Relaxed structures: La2AgCu

In La2AgCu, every Ag atom was replaced by Pd, In or Au. Each began in the structure of La2AgCu, and the atoms and the lattice relaxed within its symmetry.

La2AgCu (Fm-3m), relaxed in PBEsol (our DFT code):
{"group": "Fm-3m", "cell": {"a": 7.357}, "sites": [["Ag", "4b", 0, 0, 0.5], ["Cu", "4a", 0, 0, 0], ["La", "8c", 0.25, 0.25, 0.25]]}

La2AgCu (Fm-3m), relaxed in BEEF-vdW (VASP):
{"group": "Fm-3m", "cell": {"a": 7.564}, "sites": [["Ag", "4b", 0, 0, 0.5], ["Cu", "4a", 0, 0, 0], ["La", "8c", 0.25, 0.25, 0.25]]}

La2AgCu (Fm-3m), relaxed in r2SCAN+SOC (our DFT code):
{"group": "Fm-3m", "cell": {"a": 7.477}, "sites": [["Ag", "4b", 0, 0, 0.5], ["Cu", "4a", 0, 0, 0], ["La", "8c", 0.25, 0.25, 0.25]]}

La2AgCu (Fm-3m), relaxed in HSE06 (our DFT code):
{"group": "Fm-3m", "cell": {"a": 7.546}, "sites": [["Ag", "4b", 0, 0, 0.5], ["Cu", "4a", 0, 0, 0], ["La", "8c", 0.25, 0.25, 0.25]]}

La2PdCu (Fm-3m), unstable to distortion according to a learned potential, relaxed in PBEsol (our DFT code):
{"group": "Fm-3m", "cell": {"a": 7.211}, "sites": [["Cu", "4a", 0, 0, 0], ["La", "8c", 0.25, 0.25, 0.25], ["Pd", "4b", 0, 0, 0.5]]}

La2PdCu (Fm-3m), unstable to distortion according to a learned potential, relaxed in BEEF-vdW (VASP):
{"group": "Fm-3m", "cell": {"a": 7.406}, "sites": [["Cu", "4a", 0, 0, 0], ["La", "8c", 0.25, 0.25, 0.25], ["Pd", "4b", 0, 0, 0.5]]}

La2PdCu (Fm-3m), unstable to distortion according to a learned potential, relaxed in r2SCAN+SOC (our DFT code):
{"group": "Fm-3m", "cell": {"a": 7.322}, "sites": [["Cu", "4a", 0, 0, 0], ["La", "8c", 0.25, 0.25, 0.25], ["Pd", "4b", 0, 0, 0.5]]}

La2PdCu (Fm-3m), unstable to distortion according to a learned potential, relaxed in HSE06 (our DFT code):
{"group": "Fm-3m", "cell": {"a": 7.364}, "sites": [["Cu", "4a", 0, 0, 0], ["La", "8c", 0.25, 0.25, 0.25], ["Pd", "4b", 0, 0, 0.5]]}

La2InCu (Fm-3m), unstable to distortion according to a learned potential, relaxed in PBEsol (our DFT code):
{"group": "Fm-3m", "cell": {"a": 7.548}, "sites": [["Cu", "4a", 0, 0, 0], ["In", "4b", 0, 0, 0.5], ["La", "8c", 0.25, 0.25, 0.25]]}

La2InCu (Fm-3m), unstable to distortion according to a learned potential, relaxed in BEEF-vdW (VASP):
{"group": "Fm-3m", "cell": {"a": 7.739}, "sites": [["Cu", "4a", 0, 0, 0], ["In", "4b", 0, 0, 0.5], ["La", "8c", 0.25, 0.25, 0.25]]}

La2InCu (Fm-3m), unstable to distortion according to a learned potential, relaxed in r2SCAN+SOC (our DFT code):
{"group": "Fm-3m", "cell": {"a": 7.688}, "sites": [["Cu", "4a", 0, 0, 0], ["In", "4b", 0, 0, 0.5], ["La", "8c", 0.25, 0.25, 0.25]]}

La2InCu (Fm-3m), unstable to distortion according to a learned potential, relaxed in HSE06 (our DFT code):
{"group": "Fm-3m", "cell": {"a": 7.729}, "sites": [["Cu", "4a", 0, 0, 0], ["In", "4b", 0, 0, 0.5], ["La", "8c", 0.25, 0.25, 0.25]]}

La2AuCu (Fm-3m), unstable to distortion according to a learned potential, relaxed in PBEsol (our DFT code):
{"group": "Fm-3m", "cell": {"a": 7.328}, "sites": [["Au", "4b", 0, 0, 0.5], ["Cu", "4a", 0, 0, 0], ["La", "8c", 0.25, 0.25, 0.25]]}

La2AuCu (Fm-3m), unstable to distortion according to a learned potential, relaxed in BEEF-vdW (VASP):
{"group": "Fm-3m", "cell": {"a": 7.521}, "sites": [["Au", "4b", 0, 0, 0.5], ["Cu", "4a", 0, 0, 0], ["La", "8c", 0.25, 0.25, 0.25]]}

La2AuCu (Fm-3m), unstable to distortion according to a learned potential, relaxed in r2SCAN+SOC (our DFT code):
{"group": "Fm-3m", "cell": {"a": 7.43}, "sites": [["Au", "4b", 0, 0, 0.5], ["Cu", "4a", 0, 0, 0], ["La", "8c", 0.25, 0.25, 0.25]]}

La2AuCu (Fm-3m), unstable to distortion according to a learned potential, relaxed in HSE06 (our DFT code):
{"group": "Fm-3m", "cell": {"a": 7.485}, "sites": [["Au", "4b", 0, 0, 0.5], ["Cu", "4a", 0, 0, 0], ["La", "8c", 0.25, 0.25, 0.25]]}

La2InCu (Fm-3m), held on the lattice of La2AgCu, relaxed in r2SCAN (our DFT code):
{"group": "Fm-3m", "cell": {"a": 7.478}, "sites": [["Cu", "4a", 0, 0, 0], ["In", "4b", 0, 0, 0.5], ["La", "8c", 0.25, 0.25, 0.25]]}

La2InCu (Fm-3m), held on the lattice of La2AgCu, relaxed in PBEsol (our DFT code):
{"group": "Fm-3m", "cell": {"a": 7.357}, "sites": [["Cu", "4a", 0, 0, 0], ["In", "4b", 0, 0, 0.5], ["La", "8c", 0.25, 0.25, 0.25]]}

La2InCu (Fm-3m), held on the lattice of La2AgCu, relaxed in BEEF-vdW (VASP):
{"group": "Fm-3m", "cell": {"a": 7.564}, "sites": [["Cu", "4a", 0, 0, 0], ["In", "4b", 0, 0, 0.5], ["La", "8c", 0.25, 0.25, 0.25]]}

La2InCu (Fm-3m), held on the lattice of La2AgCu, relaxed in r2SCAN+SOC (our DFT code):
{"group": "Fm-3m", "cell": {"a": 7.476}, "sites": [["Cu", "4a", 0, 0, 0], ["In", "4b", 0, 0, 0.5], ["La", "8c", 0.25, 0.25, 0.25]]}

La2InCu (Fm-3m), held on the lattice of La2AgCu, relaxed in HSE06 (our DFT code):
{"group": "Fm-3m", "cell": {"a": 7.546}, "sites": [["Cu", "4a", 0, 0, 0], ["In", "4b", 0, 0, 0.5], ["La", "8c", 0.25, 0.25, 0.25]]}
